Relaxed structures: InAlSe2Te

Biaxial strain was applied to InAlSe2Te in the (001) plane. Positive strain is tensile. Indices refer to the conventional cell of the ordered crystal (Cm). The atoms and the rest of the lattice relaxed, so that the only stress is the imposed one.

InAlSe2Te (Cm), relaxed in r2SCAN+D3(BJ):
{"group": "Cm", "cell": {"a": 6.92, "b": 3.859, "c": 9.743, "beta": 90.19}, "sites": [["Al", "2a", 0.3572, 0, 0.7884], ["In", "2a", 0.1722, 0.5, 0.2066], ["Se", "2a", 0.1768, 0.5, 0.6738], ["Se", "2a", 0.3464, 0, 0.3438], ["Te", "2a", 0.4474, 0.5, 0.9874]]}

InAlSe2Te (Cm), relaxed in rVV10:
{"group": "Cm", "cell": {"a": 7.05, "b": 3.941, "c": 9.791, "beta": 90.48}, "sites": [["Al", "2a", 0.354, 0, 0.2154], ["In", "2a", 0.1776, 0.5, 0.7879], ["Se", "2a", 0.1748, 0.5, 0.3328], ["Se", "2a", 0.3496, 0, 0.6484], ["Te", "2a", 0.444, 0.5, 0.0156]]}

InAlSe2Te (Cm), relaxed in r2SCAN+rVV10:
{"group": "Cm", "cell": {"a": 6.928, "b": 3.863, "c": 9.752, "beta": 90.26}, "sites": [["Al", "2a", 0.3576, 0, 0.7884], ["In", "2a", 0.1719, 0.5, 0.2065], ["Se", "2a", 0.177, 0.5, 0.6736], ["Se", "2a", 0.3462, 0, 0.3437], ["Te", "2a", 0.4474, 0.5, 0.9878]]}

InAlSe2Te (Cm), relaxed in HSE06+D3(BJ):
{"group": "Cm", "cell": {"a": 6.801, "b": 3.823, "c": 9.462, "beta": 90.29}, "sites": [["Al", "2a", 0.3499, 0, 0.2139], ["In", "2a", 0.1758, 0.5, 0.7901], ["Se", "2a", 0.174, 0.5, 0.3325], ["Se", "2a", 0.3478, 0, 0.6488], ["Te", "2a", 0.4524, 0.5, 0.0147]]}

InAlSe2Te (Cm), -1.6% biaxial strain in the (001) plane, relaxed in r2SCAN+D3(BJ):
{"group": "Cm", "cell": {"a": 6.81, "b": 3.797, "c": 9.834, "beta": 90.49}, "sites": [["Al", "2a", 0.3547, 0, 0.7894], ["In", "2a", 0.172, 0.5, 0.205], ["Se", "2a", 0.1754, 0.5, 0.6738], ["Se", "2a", 0.347, 0, 0.3445], ["Te", "2a", 0.4509, 0.5, 0.9873]]}

InAlSe2Te (Cm), -1.6% biaxial strain in the (001) plane, relaxed in rVV10:
{"group": "Cm", "cell": {"a": 6.936, "b": 3.879, "c": 9.89, "beta": 90.05}, "sites": [["Al", "2a", 0.3532, 0, 0.2148], ["In", "2a", 0.1754, 0.5, 0.7896], ["Se", "2a", 0.175, 0.5, 0.3326], ["Se", "2a", 0.3483, 0, 0.6479], ["Te", "2a", 0.448, 0.5, 0.0151]]}

InAlSe2Te (Cm), -1.6% biaxial strain in the (001) plane, relaxed in r2SCAN+rVV10:
{"group": "Cm", "cell": {"a": 6.816, "b": 3.802, "c": 9.848, "beta": 90.54}, "sites": [["Al", "2a", 0.3552, 0, 0.7894], ["In", "2a", 0.1715, 0.5, 0.2049], ["Se", "2a", 0.1758, 0.5, 0.6737], ["Se", "2a", 0.3466, 0, 0.3443], ["Te", "2a", 0.4509, 0.5, 0.9877]]}

InAlSe2Te (Cm), -1.6% biaxial strain in the (001) plane, relaxed in HSE06+D3(BJ):
{"group": "Cm", "cell": {"a": 6.693, "b": 3.761, "c": 9.549, "beta": 90.1}, "sites": [["Al", "2a", 0.3474, 0, 0.2129], ["In", "2a", 0.1756, 0.5, 0.7916], ["Se", "2a", 0.1726, 0.5, 0.3327], ["Se", "2a", 0.3481, 0, 0.6479], ["Te", "2a", 0.4563, 0.5, 0.0148]]}

InAlSe2Te (Cm), -0.8% biaxial strain in the (001) plane, relaxed in r2SCAN+D3(BJ):
{"group": "Cm", "cell": {"a": 6.865, "b": 3.828, "c": 9.788, "beta": 90.37}, "sites": [["Al", "2a", 0.3561, 0, 0.7889], ["In", "2a", 0.172, 0.5, 0.2058], ["Se", "2a", 0.1762, 0.5, 0.6738], ["Se", "2a", 0.3467, 0, 0.3441], ["Te", "2a", 0.449, 0.5, 0.9874]]}

InAlSe2Te (Cm), -0.8% biaxial strain in the (001) plane, relaxed in rVV10:
{"group": "Cm", "cell": {"a": 6.992, "b": 3.911, "c": 9.84, "beta": 90.27}, "sites": [["Al", "2a", 0.3537, 0, 0.2151], ["In", "2a", 0.1764, 0.5, 0.7888], ["Se", "2a", 0.175, 0.5, 0.3326], ["Se", "2a", 0.3489, 0, 0.6482], ["Te", "2a", 0.4459, 0.5, 0.0153]]}

InAlSe2Te (Cm), -0.8% biaxial strain in the (001) plane, relaxed in r2SCAN+rVV10:
{"group": "Cm", "cell": {"a": 6.872, "b": 3.832, "c": 9.801, "beta": 90.41}, "sites": [["Al", "2a", 0.3565, 0, 0.789], ["In", "2a", 0.1716, 0.5, 0.2056], ["Se", "2a", 0.1765, 0.5, 0.6737], ["Se", "2a", 0.3464, 0, 0.3439], ["Te", "2a", 0.449, 0.5, 0.9878]]}

InAlSe2Te (Cm), -0.8% biaxial strain in the (001) plane, relaxed in HSE06+D3(BJ):
{"group": "Cm", "cell": {"a": 6.748, "b": 3.792, "c": 9.503, "beta": 90.19}, "sites": [["Al", "2a", 0.3487, 0, 0.2135], ["In", "2a", 0.1756, 0.5, 0.7908], ["Se", "2a", 0.1734, 0.5, 0.3326], ["Se", "2a", 0.3479, 0, 0.6483], ["Te", "2a", 0.4543, 0.5, 0.0148]]}

InAlSe2Te (Cm), +0.8% biaxial strain in the (001) plane, relaxed in r2SCAN+D3(BJ):
{"group": "Cm", "cell": {"a": 6.976, "b": 3.89, "c": 9.693, "beta": 90.09}, "sites": [["Al", "2a", 0.358, 0, 0.7879], ["In", "2a", 0.1727, 0.5, 0.2074], ["Se", "2a", 0.1768, 0.5, 0.6737], ["Se", "2a", 0.3466, 0, 0.3436], ["Te", "2a", 0.446, 0.5, 0.9874]]}

InAlSe2Te (Cm), +0.8% biaxial strain in the (001) plane, relaxed in rVV10:
{"group": "Cm", "cell": {"a": 7.105, "b": 3.974, "c": 9.739, "beta": 90.74}, "sites": [["Al", "2a", 0.3541, 0, 0.2158], ["In", "2a", 0.1789, 0.5, 0.7867], ["Se", "2a", 0.1744, 0.5, 0.3331], ["Se", "2a", 0.3503, 0, 0.6484], ["Te", "2a", 0.4422, 0.5, 0.016]]}

InAlSe2Te (Cm), +0.8% biaxial strain in the (001) plane, relaxed in r2SCAN+rVV10:
{"group": "Cm", "cell": {"a": 6.982, "b": 3.894, "c": 9.704, "beta": 90.11}, "sites": [["Al", "2a", 0.3582, 0, 0.7879], ["In", "2a", 0.1724, 0.5, 0.2074], ["Se", "2a", 0.177, 0.5, 0.6735], ["Se", "2a", 0.3464, 0, 0.3435], ["Te", "2a", 0.446, 0.5, 0.9877]]}

InAlSe2Te (Cm), +0.8% biaxial strain in the (001) plane, relaxed in HSE06+D3(BJ):
{"group": "Cm", "cell": {"a": 6.856, "b": 3.853, "c": 9.417, "beta": 90.43}, "sites": [["Al", "2a", 0.3509, 0, 0.2144], ["In", "2a", 0.1762, 0.5, 0.7892], ["Se", "2a", 0.1743, 0.5, 0.3324], ["Se", "2a", 0.348, 0, 0.6492], ["Te", "2a", 0.4506, 0.5, 0.0147]]}

InAlSe2Te (Cm), +1.6% biaxial strain in the (001) plane, relaxed in r2SCAN+D3(BJ):
{"group": "Cm", "cell": {"a": 7.031, "b": 3.92, "c": 9.647, "beta": 90.11}, "sites": [["Al", "2a", 0.3581, 0, 0.2126], ["In", "2a", 0.1738, 0.5, 0.7915], ["Se", "2a", 0.1765, 0.5, 0.3265], ["Se", "2a", 0.3472, 0, 0.6565], ["Te", "2a", 0.4444, 0.5, 0.0129]]}

InAlSe2Te (Cm), +1.6% biaxial strain in the (001) plane, relaxed in rVV10:
{"group": "Cm", "cell": {"a": 7.161, "b": 4.006, "c": 9.689, "beta": 91.02}, "sites": [["Al", "2a", 0.3538, 0, 0.2163], ["In", "2a", 0.1806, 0.5, 0.7853], ["Se", "2a", 0.1737, 0.5, 0.3335], ["Se", "2a", 0.3514, 0, 0.6482], ["Te", "2a", 0.4405, 0.5, 0.0167]]}

InAlSe2Te (Cm), +1.6% biaxial strain in the (001) plane, relaxed in r2SCAN+rVV10:
{"group": "Cm", "cell": {"a": 7.038, "b": 3.925, "c": 9.656, "beta": 90.06}, "sites": [["Al", "2a", 0.3587, 0, 0.2126], ["In", "2a", 0.1732, 0.5, 0.7916], ["Se", "2a", 0.1768, 0.5, 0.3267], ["Se", "2a", 0.3467, 0, 0.6566], ["Te", "2a", 0.4445, 0.5, 0.0125]]}

InAlSe2Te (Cm), +1.6% biaxial strain in the (001) plane, relaxed in HSE06+D3(BJ):
{"group": "Cm", "cell": {"a": 6.911, "b": 3.884, "c": 9.371, "beta": 90.56}, "sites": [["Al", "2a", 0.3516, 0, 0.2149], ["In", "2a", 0.1769, 0.5, 0.7883], ["Se", "2a", 0.1743, 0.5, 0.3324], ["Se", "2a", 0.3484, 0, 0.6495], ["Te", "2a", 0.4489, 0.5, 0.0149]]}

InAlSe2Te (Cm), +1.6% biaxial strain in the (001) plane, other dimensions held, relaxed in r2SCAN+D3(BJ):
{"group": "Cm", "cell": {"a": 7.031, "b": 3.92, "c": 9.745, "beta": 90.23}, "sites": [["Al", "2a", 0.3574, 0, 0.789], ["In", "2a", 0.1748, 0.5, 0.2069], ["Se", "2a", 0.1748, 0.5, 0.676], ["Se", "2a", 0.349, 0, 0.3408], ["Te", "2a", 0.4439, 0.5, 0.9873]]}

InAlSe2Te (Cm), +1.6% biaxial strain in the (001) plane, other dimensions held, relaxed in rVV10:
{"group": "Cm", "cell": {"a": 7.161, "b": 4.006, "c": 9.792, "beta": 90.59}, "sites": [["Al", "2a", 0.3527, 0, 0.2149], ["In", "2a", 0.1821, 0.5, 0.7869], ["Se", "2a", 0.1714, 0.5, 0.3311], ["Se", "2a", 0.354, 0, 0.6508], ["Te", "2a", 0.4397, 0.5, 0.0163]]}

InAlSe2Te (Cm), +1.6% biaxial strain in the (001) plane, other dimensions held, relaxed in r2SCAN+rVV10:
{"group": "Cm", "cell": {"a": 7.038, "b": 3.925, "c": 9.753, "beta": 90.24}, "sites": [["Al", "2a", 0.358, 0, 0.789], ["In", "2a", 0.1742, 0.5, 0.2068], ["Se", "2a", 0.1754, 0.5, 0.6757], ["Se", "2a", 0.3484, 0, 0.3407], ["Te", "2a", 0.4441, 0.5, 0.9877]]}

InAlSe2Te (Cm), +1.6% biaxial strain in the (001) plane, other dimensions held, relaxed in HSE06+D3(BJ):
{"group": "Cm", "cell": {"a": 6.911, "b": 3.884, "c": 9.459, "beta": 90.25}, "sites": [["Al", "2a", 0.3511, 0, 0.2136], ["In", "2a", 0.1778, 0.5, 0.7896], ["Se", "2a", 0.173, 0.5, 0.3304], ["Se", "2a", 0.3501, 0, 0.6518], ["Te", "2a", 0.4481, 0.5, 0.0146]]}
